Relaxed structures: ZrPtAl

In ZrPtAl, one Pt atom in 12 (next to 6 Al and 3 Zr) was replaced by Pd, Ir or Au. All runs used one cell of 36 atoms, in which the atoms and the lattice relaxed.

ZrPtAl (P-62c), relaxed in r2SCAN:
{"group": "P-62c", "cell": {"a": 7.053, "c": 7.409}, "sites": [["Al", "6g", 0, 0.7455, 0], ["Pt", "2b", 0, 0, 0.25], ["Pt", "4f", "1/3", "2/3", 0.5237], ["Zr", "6h", 0.017, 0.4141, 0.25]]}

ZrPtAl (P-62c), relaxed in PBEsol:
{"group": "P-62c", "cell": {"a": 7.063, "c": 7.254}, "sites": [["Al", "6g", 0, 0.2582, 0], ["Pt", "2b", 0, 0, 0.25], ["Pt", "4f", "1/3", "2/3", 0.0262], ["Zr", "6h", 0.0188, 0.6061, 0.75]]}

ZrPtAl (P-62c), relaxed in r2SCAN+SOC:
{"group": "P-62c", "cell": {"a": 7.032, "c": 7.435}, "sites": [["Al", "6g", 0, 0.2541, 0], ["Pt", "2b", 0, 0, 0.25], ["Pt", "4f", "1/3", "2/3", 0.023], ["Zr", "6h", 0.0165, 0.6026, 0.75]]}

ZrPtAl (P-62c), relaxed in HSE06:
{"group": "P-62c", "cell": {"a": 7.147, "c": 7.161}, "sites": [["Al", "6g", 0, 0.2598, 0], ["Pt", "2b", 0, 0, 0.25], ["Pt", "4f", "1/3", "2/3", 0.0297], ["Zr", "6h", 0.02, 0.6069, 0.75]]}

ZrPtAl (P-62c), relaxed in HSE03:
{"group": "P-62c", "cell": {"a": 7.147, "c": 7.175}, "sites": [["Al", "6g", 0, 0.7406, 0], ["Pt", "2b", 0, 0, 0.25], ["Pt", "4f", "1/3", "2/3", 0.5282], ["Zr", "6h", 0.0193, 0.4125, 0.25]]}

Pd substituting for Pt (next to 6 Al and 3 Zr) in ZrPtAl (P-62c), 1 in 12, relaxed in r2SCAN:
{"group": "P-6", "cell": {"a": 7.095, "c": 14.636}, "sites": [["Al", "6l", 0.0005, 0.7455, 0.3743], ["Al", "6l", 0.0006, 0.7433, 0.1239], ["Pd", "1a", 0, 0, 0], ["Pt", "1b", 0, 0, 0.5], ["Pt", "2g", 0, 0, 0.2474], ["Pt", "2h", "1/3", "2/3", 0.1394], ["Pt", "2h", "1/3", "2/3", 0.3613], ["Pt", "2i", "2/3", "1/3", 0.1125], ["Pt", "2i", "2/3", "1/3", 0.3874], ["Zr", "3j", 0.0199, 0.4199, 0], ["Zr", "3k", 0.0185, 0.4139, 0.5], ["Zr", "6l", 0.413, 0.0186, 0.2497]]}

Pd substituting for Pt (next to 6 Al and 3 Zr) in ZrPtAl (P-62c), 1 in 12, relaxed in PBEsol:
{"group": "P-6", "cell": {"a": 7.081, "c": 14.421}, "sites": [["Al", "6l", 0.0004, 0.7407, 0.1239], ["Al", "6l", 0.0006, 0.7424, 0.3744], ["Pd", "1a", 0, 0, 0], ["Pt", "1b", 0, 0, 0.5], ["Pt", "2g", 0, 0, 0.2477], ["Pt", "2h", "1/3", "2/3", 0.1401], ["Pt", "2h", "1/3", "2/3", 0.3605], ["Pt", "2i", "2/3", "1/3", 0.1113], ["Pt", "2i", "2/3", "1/3", 0.3884], ["Zr", "3j", 0.0215, 0.4184, 0], ["Zr", "3k", 0.0199, 0.4132, 0.5], ["Zr", "6l", 0.4124, 0.0202, 0.2496]]}

Pd substituting for Pt (next to 6 Al and 3 Zr) in ZrPtAl (P-62c), 1 in 12, relaxed in r2SCAN+SOC:
{"group": "P-6", "cell": {"a": 7.065, "c": 14.724}, "sites": [["Al", "6l", 0.0004, 0.746, 0.3745], ["Al", "6l", 0.0005, 0.744, 0.1241], ["Pd", "1a", 0, 0, 0], ["Pt", "1b", 0, 0, 0.5], ["Pt", "2g", 0, 0, 0.2478], ["Pt", "2h", "1/3", "2/3", 0.1389], ["Pt", "2h", "1/3", "2/3", 0.3618], ["Pt", "2i", "2/3", "1/3", 0.1126], ["Pt", "2i", "2/3", "1/3", 0.3872], ["Zr", "3j", 0.0194, 0.4202, 0], ["Zr", "3k", 0.0181, 0.4141, 0.5], ["Zr", "6l", 0.4136, 0.0184, 0.2498]]}

Pd substituting for Pt (next to 6 Al and 3 Zr) in ZrPtAl (P-62c), 1 in 12, relaxed in HSE06:
{"group": "P-6", "cell": {"a": 7.153, "c": 14.294}, "sites": [["Al", "6l", 0.0005, 0.7395, 0.1238], ["Al", "6l", 0.0009, 0.7422, 0.3741], ["Pd", "1a", 0, 0, 0], ["Pt", "1b", 0, 0, 0.5], ["Pt", "2g", 0, 0, 0.2467], ["Pt", "2h", "1/3", "2/3", 0.1413], ["Pt", "2h", "1/3", "2/3", 0.3592], ["Pt", "2i", "2/3", "1/3", 0.1108], ["Pt", "2i", "2/3", "1/3", 0.3888], ["Zr", "3j", 0.0226, 0.4199, 0], ["Zr", "3k", 0.0203, 0.4139, 0.5], ["Zr", "6l", 0.4119, 0.0201, 0.2496]]}

Pd substituting for Pt (next to 6 Al and 3 Zr) in ZrPtAl (P-62c), 1 in 12, relaxed in HSE03:
{"group": "P-6", "cell": {"a": 7.144, "c": 14.341}, "sites": [["Al", "6l", 0.0005, 0.7396, 0.1237], ["Al", "6l", 0.0007, 0.7427, 0.3741], ["Pd", "1a", 0, 0, 0], ["Pt", "1b", 0, 0, 0.5], ["Pt", "2g", 0, 0, 0.2462], ["Pt", "2h", "1/3", "2/3", 0.141], ["Pt", "2h", "1/3", "2/3", 0.3596], ["Pt", "2i", "2/3", "1/3", 0.1107], ["Pt", "2i", "2/3", "1/3", 0.3889], ["Zr", "3j", 0.0224, 0.4206, 0], ["Zr", "3k", 0.0201, 0.4137, 0.5], ["Zr", "6l", 0.4125, 0.0202, 0.2496]]}

Ir substituting for Pt (next to 6 Al and 3 Zr) in ZrPtAl (P-62c), 1 in 12, relaxed in r2SCAN:
{"group": "P-6", "cell": {"a": 7.019, "c": 14.954}, "sites": [["Al", "6l", 0.2519, 0.2516, 0.1241], ["Al", "6l", 0.2535, 0.2531, 0.375], ["Ir", "1a", 0, 0, 0], ["Pt", "1b", 0, 0, 0.5], ["Pt", "2g", 0, 0, 0.2505], ["Pt", "2h", "1/3", "2/3", 0.1336], ["Pt", "2h", "1/3", "2/3", 0.3661], ["Pt", "2i", "2/3", "1/3", 0.1163], ["Pt", "2i", "2/3", "1/3", 0.3847], ["Zr", "3j", 0.0122, 0.4073, 0], ["Zr", "3k", 0.0134, 0.4127, 0.5], ["Zr", "6l", 0.4142, 0.013, 0.2498]]}

Ir substituting for Pt (next to 6 Al and 3 Zr) in ZrPtAl (P-62c), 1 in 12, relaxed in PBEsol:
{"group": "P-6", "cell": {"a": 7.043, "c": 14.578}, "sites": [["Al", "6l", 0.2563, 0.256, 0.1241], ["Al", "6l", 0.2578, 0.2573, 0.3751], ["Ir", "1a", 0, 0, 0], ["Pt", "1b", 0, 0, 0.5], ["Pt", "2g", 0, 0, 0.2505], ["Pt", "2h", "1/3", "2/3", 0.1364], ["Pt", "2h", "1/3", "2/3", 0.3634], ["Pt", "2i", "2/3", "1/3", 0.1135], ["Pt", "2i", "2/3", "1/3", 0.3874], ["Zr", "3j", 0.0161, 0.4072, 0], ["Zr", "3k", 0.0173, 0.4121, 0.5], ["Zr", "6l", 0.4135, 0.0169, 0.2498]]}

Ir substituting for Pt (next to 6 Al and 3 Zr) in ZrPtAl (P-62c), 1 in 12, relaxed in r2SCAN+SOC:
{"group": "P-6", "cell": {"a": 6.996, "c": 15.015}, "sites": [["Al", "6l", 0.2515, 0.2513, 0.1241], ["Al", "6l", 0.253, 0.2527, 0.375], ["Ir", "1a", 0, 0, 0], ["Pt", "1b", 0, 0, 0.5], ["Pt", "2g", 0, 0, 0.2504], ["Pt", "2h", "1/3", "2/3", 0.1338], ["Pt", "2h", "1/3", "2/3", 0.3661], ["Pt", "2i", "2/3", "1/3", 0.1165], ["Pt", "2i", "2/3", "1/3", 0.3844], ["Zr", "3j", 0.0123, 0.408, 0], ["Zr", "3k", 0.0134, 0.4131, 0.5], ["Zr", "6l", 0.4143, 0.013, 0.2498]]}

Ir substituting for Pt (next to 6 Al and 3 Zr) in ZrPtAl (P-62c), 1 in 12, relaxed in HSE06:
{"group": "P-6", "cell": {"a": 7.149, "c": 14.279}, "sites": [["Al", "6l", 0.2592, 0.2586, 0.3746], ["Al", "6l", 0.2596, 0.259, 0.1235], ["Ir", "1a", 0, 0, 0], ["Pt", "1b", 0, 0, 0.5], ["Pt", "2g", 0, 0, 0.2494], ["Pt", "2h", "1/3", "2/3", 0.1374], ["Pt", "2h", "1/3", "2/3", 0.3623], ["Pt", "2i", "2/3", "1/3", 0.1122], ["Pt", "2i", "2/3", "1/3", 0.3884], ["Zr", "3j", 0.0167, 0.4051, 0], ["Zr", "3k", 0.0178, 0.4109, 0.5], ["Zr", "6l", 0.4131, 0.0174, 0.2493]]}

Ir substituting for Pt (next to 6 Al and 3 Zr) in ZrPtAl (P-62c), 1 in 12, relaxed in HSE03:
{"group": "P-6", "cell": {"a": 7.151, "c": 14.315}, "sites": [["Al", "6l", 0.2589, 0.2583, 0.3746], ["Al", "6l", 0.2592, 0.2587, 0.1235], ["Ir", "1a", 0, 0, 0], ["Pt", "1b", 0, 0, 0.5], ["Pt", "2g", 0, 0, 0.2495], ["Pt", "2h", "1/3", "2/3", 0.1372], ["Pt", "2h", "1/3", "2/3", 0.3624], ["Pt", "2i", "2/3", "1/3", 0.1124], ["Pt", "2i", "2/3", "1/3", 0.3882], ["Zr", "3j", 0.0165, 0.4053, 0], ["Zr", "3k", 0.0178, 0.4113, 0.5], ["Zr", "6l", 0.4129, 0.0172, 0.2494]]}

Au substituting for Pt (next to 6 Al and 3 Zr) in ZrPtAl (P-62c), 1 in 12, relaxed in r2SCAN:
{"group": "P-6", "cell": {"a": 7.088, "c": 14.72}, "sites": [["Al", "6l", 0.0005, 0.7446, 0.3753], ["Al", "6l", 0.001, 0.7415, 0.1276], ["Au", "1a", 0, 0, 0], ["Pt", "1b", 0, 0, 0.5], ["Pt", "2g", 0, 0, 0.25], ["Pt", "2h", "1/3", "2/3", 0.1399], ["Pt", "2h", "1/3", "2/3", 0.3612], ["Pt", "2i", "2/3", "1/3", 0.1114], ["Pt", "2i", "2/3", "1/3", 0.3886], ["Zr", "3j", 0.0204, 0.4205, 0], ["Zr", "3k", 0.0195, 0.4147, 0.5], ["Zr", "6l", 0.4132, 0.0198, 0.2511]]}

Au substituting for Pt (next to 6 Al and 3 Zr) in ZrPtAl (P-62c), 1 in 12, relaxed in PBEsol:
{"group": "P-6", "cell": {"a": 7.088, "c": 14.455}, "sites": [["Al", "6l", 0.0006, 0.7412, 0.3753], ["Al", "6l", 0.001, 0.7383, 0.1276], ["Au", "1a", 0, 0, 0], ["Pt", "1b", 0, 0, 0.5], ["Pt", "2g", 0, 0, 0.25], ["Pt", "2h", "1/3", "2/3", 0.1409], ["Pt", "2h", "1/3", "2/3", 0.3601], ["Pt", "2i", "2/3", "1/3", 0.1103], ["Pt", "2i", "2/3", "1/3", 0.3895], ["Zr", "3j", 0.0223, 0.4192, 0], ["Zr", "3k", 0.0211, 0.4137, 0.5], ["Zr", "6l", 0.412, 0.0215, 0.251]]}

Au substituting for Pt (next to 6 Al and 3 Zr) in ZrPtAl (P-62c), 1 in 12, relaxed in r2SCAN+SOC:
{"group": "P-6", "cell": {"a": 7.073, "c": 14.75}, "sites": [["Al", "6l", 0.0004, 0.7448, 0.3753], ["Al", "6l", 0.0008, 0.7419, 0.1274], ["Au", "1a", 0, 0, 0], ["Pt", "1b", 0, 0, 0.5], ["Pt", "2g", 0, 0, 0.25], ["Pt", "2h", "1/3", "2/3", 0.1392], ["Pt", "2h", "1/3", "2/3", 0.3617], ["Pt", "2i", "2/3", "1/3", 0.1117], ["Pt", "2i", "2/3", "1/3", 0.388], ["Zr", "3j", 0.0198, 0.4198, 0], ["Zr", "3k", 0.0188, 0.4144, 0.5], ["Zr", "6l", 0.4127, 0.0192, 0.251]]}

Au substituting for Pt (next to 6 Al and 3 Zr) in ZrPtAl (P-62c), 1 in 12, relaxed in HSE06:
{"group": "P-6", "cell": {"a": 7.144, "c": 14.389}, "sites": [["Al", "6l", 0.0003, 0.7399, 0.3756], ["Al", "6l", 0.0011, 0.7377, 0.1282], ["Au", "1a", 0, 0, 0], ["Pt", "1b", 0, 0, 0.5], ["Pt", "2g", 0, 0, 0.2506], ["Pt", "2h", "1/3", "2/3", 0.1417], ["Pt", "2h", "1/3", "2/3", 0.3591], ["Pt", "2i", "2/3", "1/3", 0.1088], ["Pt", "2i", "2/3", "1/3", 0.3911], ["Zr", "3j", 0.0225, 0.4201, 0], ["Zr", "3k", 0.0217, 0.4142, 0.5], ["Zr", "6l", 0.4134, 0.0221, 0.2514]]}

Au substituting for Pt (next to 6 Al and 3 Zr) in ZrPtAl (P-62c), 1 in 12, relaxed in HSE03:
{"group": "P-6", "cell": {"a": 7.141, "c": 14.43}, "sites": [["Al", "6l", 0.0006, 0.7407, 0.3756], ["Al", "6l", 0.0013, 0.7383, 0.1281], ["Au", "1a", 0, 0, 0], ["Pt", "1b", 0, 0, 0.5], ["Pt", "2g", 0, 0, 0.2505], ["Pt", "2h", "1/3", "2/3", 0.1417], ["Pt", "2h", "1/3", "2/3", 0.3592], ["Pt", "2i", "2/3", "1/3", 0.1095], ["Pt", "2i", "2/3", "1/3", 0.3904], ["Zr", "3j", 0.0223, 0.4202, 0], ["Zr", "3k", 0.0215, 0.4146, 0.5], ["Zr", "6l", 0.4125, 0.0218, 0.2513]]}
